Relaxed structures: Zr2SSe2Te

A uniaxial stress strained Zr2SSe2Te along [001]. Positive strain is tensile. Indices refer to the conventional cell of the ordered crystal (Pm). The atoms and the rest of the lattice relaxed, so that the only stress is the imposed one.

Zr2SSe2Te (Pm), relaxed in r2SCAN+D3(BJ) (our DFT code):
{"group": "Pm", "cell": {"a": 6.395, "b": 3.806, "c": 6.582, "beta": 90.75}, "sites": [["S", "1a", 0.7862, 0, 0.6639], ["Se", "1a", 0.2409, 0, 0.0036], ["Se", "1b", 0.2516, 0.5, 0.5025], ["Te", "1b", 0.7144, 0.5, 0.164], ["Zr", "1a", 0.0087, 0, 0.3399], ["Zr", "1b", 0.9981, 0.5, 0.8261]]}

Zr2SSe2Te (Pm), relaxed in rVV10 (our DFT code):
{"group": "Pm", "cell": {"a": 6.402, "b": 3.831, "c": 6.637, "beta": 90.82}, "sites": [["S", "1a", 0.7822, 0, 0.6632], ["Se", "1a", 0.245, 0, 0.0037], ["Se", "1b", 0.2576, 0.5, 0.5036], ["Te", "1b", 0.7092, 0.5, 0.1638], ["Zr", "1a", 0.0098, 0, 0.3402], ["Zr", "1b", 0.9962, 0.5, 0.8254]]}

Zr2SSe2Te (Pm), relaxed in LDA (GPAW):
{"group": "Pm", "cell": {"a": 6.151, "b": 3.679, "c": 6.401, "beta": 90.39}, "sites": [["S", "1a", 0.7729, 0, 0.6657], ["Se", "1a", 0.2547, 0, 0.0039], ["Se", "1b", 0.2655, 0.5, 0.5006], ["Te", "1b", 0.7, 0.5, 0.1638], ["Zr", "1a", 0.0071, 0, 0.3409], ["Zr", "1b", 0.9996, 0.5, 0.8251]]}

Zr2SSe2Te (Pm), relaxed in BEEF-vdW (VASP):
{"group": "Pm", "cell": {"a": 6.622, "b": 3.822, "c": 6.763, "beta": 90.71}, "sites": [["S", "1a", 0.6646, 0, 0.7975], ["Se", "1a", 0.0045, 0, 0.2317], ["Se", "1b", 0.5016, 0.5, 0.2409], ["Te", "1b", 0.1634, 0.5, 0.7237], ["Zr", "1a", 0.3397, 0, 0.0081], ["Zr", "1b", 0.8262, 0.5, 0.9981]]}

Zr2SSe2Te (Pm), relaxed in r2SCAN+rVV10 (VASP):
{"group": "Pm", "cell": {"a": 6.419, "b": 3.813, "c": 6.59, "beta": 90.75}, "sites": [["S", "1a", 0.7869, 0, 0.664], ["Se", "1a", 0.2404, 0, 0.0036], ["Se", "1b", 0.2511, 0.5, 0.5024], ["Te", "1b", 0.7148, 0.5, 0.164], ["Zr", "1a", 0.0087, 0, 0.3399], ["Zr", "1b", 0.9981, 0.5, 0.8261]]}

Zr2SSe2Te (Pm), relaxed in HSE06+D3(BJ) (our DFT code):
{"group": "Pm", "cell": {"a": 6.114, "b": 3.745, "c": 6.459, "beta": 90.91}, "sites": [["S", "1a", 0.7717, 0, 0.6626], ["Se", "1a", 0.253, 0, 0.0023], ["Se", "1b", 0.266, 0.5, 0.505], ["Te", "1b", 0.7035, 0.5, 0.1645], ["Zr", "1a", 0.01, 0, 0.3399], ["Zr", "1b", 0.9958, 0.5, 0.8257]]}

Zr2SSe2Te (Pm), +0.8% uniaxial strain along [001], relaxed in r2SCAN+D3(BJ) (our DFT code):
{"group": "Pm", "cell": {"a": 6.384, "b": 3.8, "c": 6.634, "beta": 90.64}, "sites": [["S", "1a", 0.7865, 0, 0.6635], ["Se", "1a", 0.2402, 0, 0.0038], ["Se", "1b", 0.2515, 0.5, 0.5028], ["Te", "1b", 0.7149, 0.5, 0.1638], ["Zr", "1a", 0.0087, 0, 0.3401], ["Zr", "1b", 0.9982, 0.5, 0.8259]]}

Zr2SSe2Te (Pm), +0.8% uniaxial strain along [001], relaxed in rVV10 (our DFT code):
{"group": "Pm", "cell": {"a": 6.39, "b": 3.825, "c": 6.69, "beta": 90.69}, "sites": [["S", "1a", 0.7825, 0, 0.6629], ["Se", "1a", 0.2442, 0, 0.0039], ["Se", "1b", 0.2575, 0.5, 0.5037], ["Te", "1b", 0.7096, 0.5, 0.1637], ["Zr", "1a", 0.0098, 0, 0.3405], ["Zr", "1b", 0.9963, 0.5, 0.8253]]}

Zr2SSe2Te (Pm), +0.8% uniaxial strain along [001], relaxed in BEEF-vdW (VASP):
{"group": "Pm", "cell": {"a": 6.675, "b": 3.816, "c": 6.755, "beta": 90.62}, "sites": [["S", "1a", 0.6641, 0, 0.7979], ["Se", "1a", 0.0048, 0, 0.2309], ["Se", "1b", 0.502, 0.5, 0.2406], ["Te", "1b", 0.1633, 0.5, 0.7243], ["Zr", "1a", 0.3399, 0, 0.0082], ["Zr", "1b", 0.826, 0.5, 0.9981]]}

Zr2SSe2Te (Pm), +0.8% uniaxial strain along [001], relaxed in HSE06+D3(BJ) (our DFT code):
{"group": "Pm", "cell": {"a": 6.103, "b": 3.74, "c": 6.511, "beta": 90.75}, "sites": [["S", "1a", 0.7722, 0, 0.6624], ["Se", "1a", 0.2522, 0, 0.0023], ["Se", "1b", 0.2657, 0.5, 0.505], ["Te", "1b", 0.704, 0.5, 0.1646], ["Zr", "1a", 0.01, 0, 0.3401], ["Zr", "1b", 0.996, 0.5, 0.8256]]}

Zr2SSe2Te (Pm), +0.8% uniaxial strain along [001], relaxed in LDA (SIESTA):
{"group": "Pm", "cell": {"a": 6.175, "b": 3.705, "c": 6.493, "beta": 90.45}, "sites": [["S", "1a", 0.7744, 0, 0.6639], ["Se", "1a", 0.2522, 0, 0.0037], ["Se", "1b", 0.265, 0.5, 0.5028], ["Te", "1b", 0.7024, 0.5, 0.1637], ["Zr", "1a", 0.0082, 0, 0.341], ["Zr", "1b", 0.9978, 0.5, 0.8247]]}

Zr2SSe2Te (Pm), +1.6% uniaxial strain along [001], relaxed in r2SCAN+D3(BJ) (our DFT code):
{"group": "Pm", "cell": {"a": 6.373, "b": 3.795, "c": 6.687, "beta": 90.53}, "sites": [["S", "1a", 0.7869, 0, 0.6632], ["Se", "1a", 0.2394, 0, 0.004], ["Se", "1b", 0.2513, 0.5, 0.503], ["Te", "1b", 0.7155, 0.5, 0.1638], ["Zr", "1a", 0.0087, 0, 0.3403], ["Zr", "1b", 0.9983, 0.5, 0.8257]]}

Zr2SSe2Te (Pm), +1.6% uniaxial strain along [001], relaxed in rVV10 (our DFT code):
{"group": "Pm", "cell": {"a": 6.377, "b": 3.819, "c": 6.743, "beta": 90.57}, "sites": [["S", "1a", 0.7828, 0, 0.6626], ["Se", "1a", 0.2435, 0, 0.0041], ["Se", "1b", 0.2574, 0.5, 0.5038], ["Te", "1b", 0.7101, 0.5, 0.1636], ["Zr", "1a", 0.0097, 0, 0.3408], ["Zr", "1b", 0.9965, 0.5, 0.8251]]}

Zr2SSe2Te (Pm), +1.6% uniaxial strain along [001], relaxed in BEEF-vdW (VASP):
{"group": "Pm", "cell": {"a": 6.728, "b": 3.811, "c": 6.745, "beta": 90.54}, "sites": [["S", "1a", 0.6636, 0, 0.7983], ["Se", "1a", 0.0051, 0, 0.23], ["Se", "1b", 0.5023, 0.5, 0.2404], ["Te", "1b", 0.1631, 0.5, 0.7249], ["Zr", "1a", 0.3401, 0, 0.0083], ["Zr", "1b", 0.8258, 0.5, 0.9981]]}

Zr2SSe2Te (Pm), +1.6% uniaxial strain along [001], relaxed in HSE06+D3(BJ) (our DFT code):
{"group": "Pm", "cell": {"a": 6.093, "b": 3.736, "c": 6.563, "beta": 90.61}, "sites": [["S", "1a", 0.7726, 0, 0.6621], ["Se", "1a", 0.2514, 0, 0.0024], ["Se", "1b", 0.2654, 0.5, 0.5051], ["Te", "1b", 0.7046, 0.5, 0.1646], ["Zr", "1a", 0.0099, 0, 0.3403], ["Zr", "1b", 0.9961, 0.5, 0.8255]]}

Zr2SSe2Te (Pm), +1.6% uniaxial strain along [001], relaxed in LDA (SIESTA):
{"group": "Pm", "cell": {"a": 6.166, "b": 3.699, "c": 6.544, "beta": 90.34}, "sites": [["S", "1a", 0.7748, 0, 0.6634], ["Se", "1a", 0.2514, 0, 0.0041], ["Se", "1b", 0.2649, 0.5, 0.5031], ["Te", "1b", 0.7028, 0.5, 0.1634], ["Zr", "1a", 0.0081, 0, 0.3414], ["Zr", "1b", 0.9981, 0.5, 0.8245]]}

Zr2SSe2Te (Pm), +2.4% uniaxial strain along [001], relaxed in r2SCAN+D3(BJ) (our DFT code):
{"group": "Pm", "cell": {"a": 6.361, "b": 3.79, "c": 6.74, "beta": 90.42}, "sites": [["S", "1a", 0.7873, 0, 0.663], ["Se", "1a", 0.2386, 0, 0.0042], ["Se", "1b", 0.2511, 0.5, 0.5031], ["Te", "1b", 0.7159, 0.5, 0.1637], ["Zr", "1a", 0.0086, 0, 0.3406], ["Zr", "1b", 0.9984, 0.5, 0.8255]]}

Zr2SSe2Te (Pm), +2.4% uniaxial strain along [001], relaxed in rVV10 (our DFT code):
{"group": "Pm", "cell": {"a": 6.365, "b": 3.813, "c": 6.796, "beta": 90.45}, "sites": [["S", "1a", 0.7831, 0, 0.6623], ["Se", "1a", 0.2427, 0, 0.0043], ["Se", "1b", 0.2574, 0.5, 0.5039], ["Te", "1b", 0.7105, 0.5, 0.1635], ["Zr", "1a", 0.0096, 0, 0.3411], ["Zr", "1b", 0.9967, 0.5, 0.8249]]}

Zr2SSe2Te (Pm), +2.4% uniaxial strain along [001], relaxed in LDA (GPAW):
{"group": "Pm", "cell": {"a": 6.133, "b": 3.658, "c": 6.554, "beta": 90.16}, "sites": [["S", "1a", 0.7744, 0, 0.6637], ["Se", "1a", 0.2517, 0, 0.0057], ["Se", "1b", 0.265, 0.5, 0.5022], ["Te", "1b", 0.7017, 0.5, 0.1623], ["Zr", "1a", 0.0066, 0, 0.3419], ["Zr", "1b", 0.0006, 0.5, 0.8241]]}

Zr2SSe2Te (Pm), +2.4% uniaxial strain along [001], relaxed in BEEF-vdW (VASP):
{"group": "Pm", "cell": {"a": 6.735, "b": 3.806, "c": 6.781, "beta": 90.46}, "sites": [["S", "1a", 0.7987, 0, 0.6632], ["Se", "1a", 0.2291, 0, 0.0054], ["Se", "1b", 0.2402, 0.5, 0.5026], ["Te", "1b", 0.7255, 0.5, 0.1629], ["Zr", "1a", 0.0084, 0, 0.3403], ["Zr", "1b", 0.9981, 0.5, 0.8256]]}

Zr2SSe2Te (Pm), +2.4% uniaxial strain along [001], relaxed in r2SCAN+rVV10 (VASP):
{"group": "Pm", "cell": {"a": 6.383, "b": 3.796, "c": 6.748, "beta": 90.4}, "sites": [["S", "1a", 0.7879, 0, 0.663], ["Se", "1a", 0.2381, 0, 0.0042], ["Se", "1b", 0.2507, 0.5, 0.503], ["Te", "1b", 0.7162, 0.5, 0.1638], ["Zr", "1a", 0.0087, 0, 0.3405], ["Zr", "1b", 0.9984, 0.5, 0.8255]]}

Zr2SSe2Te (Pm), +2.4% uniaxial strain along [001], relaxed in HSE06+D3(BJ) (our DFT code):
{"group": "Pm", "cell": {"a": 6.082, "b": 3.731, "c": 6.614, "beta": 90.48}, "sites": [["S", "1a", 0.773, 0, 0.6619], ["Se", "1a", 0.2506, 0, 0.0026], ["Se", "1b", 0.2652, 0.5, 0.5052], ["Te", "1b", 0.7052, 0.5, 0.1645], ["Zr", "1a", 0.0098, 0, 0.3406], ["Zr", "1b", 0.9962, 0.5, 0.8253]]}

Zr2SSe2Te (Pm), +2.4% uniaxial strain along [001], other dimensions held, relaxed in r2SCAN+D3(BJ) (our DFT code):
{"group": "Pm", "cell": {"a": 6.394, "b": 3.806, "c": 6.74, "beta": 90.79}, "sites": [["S", "1a", 0.7891, 0, 0.662], ["Se", "1a", 0.237, 0, 0.0054], ["Se", "1b", 0.2494, 0.5, 0.5041], ["Te", "1b", 0.7174, 0.5, 0.1623], ["Zr", "1a", 0.0087, 0, 0.3406], ["Zr", "1b", 0.9983, 0.5, 0.8256]]}

Zr2SSe2Te (Pm), +2.4% uniaxial strain along [001], other dimensions held, relaxed in rVV10 (our DFT code):
{"group": "Pm", "cell": {"a": 6.402, "b": 3.831, "c": 6.796, "beta": 90.85}, "sites": [["S", "1a", 0.7853, 0, 0.6614], ["Se", "1a", 0.241, 0, 0.0057], ["Se", "1b", 0.2554, 0.5, 0.5049], ["Te", "1b", 0.7121, 0.5, 0.1622], ["Zr", "1a", 0.0096, 0, 0.341], ["Zr", "1b", 0.9967, 0.5, 0.8249]]}

Zr2SSe2Te (Pm), +2.4% uniaxial strain along [001], other dimensions held, relaxed in BEEF-vdW (VASP):
{"group": "Pm", "cell": {"a": 6.763, "b": 3.822, "c": 6.781, "beta": 90.75}, "sites": [["S", "1a", 0.8002, 0, 0.6626], ["Se", "1a", 0.2278, 0, 0.0063], ["Se", "1b", 0.2386, 0.5, 0.5034], ["Te", "1b", 0.727, 0.5, 0.1619], ["Zr", "1a", 0.0083, 0, 0.3402], ["Zr", "1b", 0.9981, 0.5, 0.8257]]}

Zr2SSe2Te (Pm), +2.4% uniaxial strain along [001], other dimensions held, relaxed in HSE06+D3(BJ) (our DFT code):
{"group": "Pm", "cell": {"a": 6.113, "b": 3.745, "c": 6.614, "beta": 90.92}, "sites": [["S", "1a", 0.7748, 0, 0.6606], ["Se", "1a", 0.249, 0, 0.0041], ["Se", "1b", 0.2637, 0.5, 0.5065], ["Te", "1b", 0.7064, 0.5, 0.1631], ["Zr", "1a", 0.0101, 0, 0.3405], ["Zr", "1b", 0.9961, 0.5, 0.8253]]}

Zr2SSe2Te (Pm), +2.4% uniaxial strain along [001], other dimensions held, relaxed in LDA (SIESTA):
{"group": "Pm", "cell": {"a": 6.186, "b": 3.713, "c": 6.596, "beta": 90.6}, "sites": [["S", "1a", 0.7774, 0, 0.6622], ["Se", "1a", 0.2488, 0, 0.0056], ["Se", "1b", 0.2628, 0.5, 0.5041], ["Te", "1b", 0.7048, 0.5, 0.1621], ["Zr", "1a", 0.0082, 0, 0.3416], ["Zr", "1b", 0.9981, 0.5, 0.8244]]}
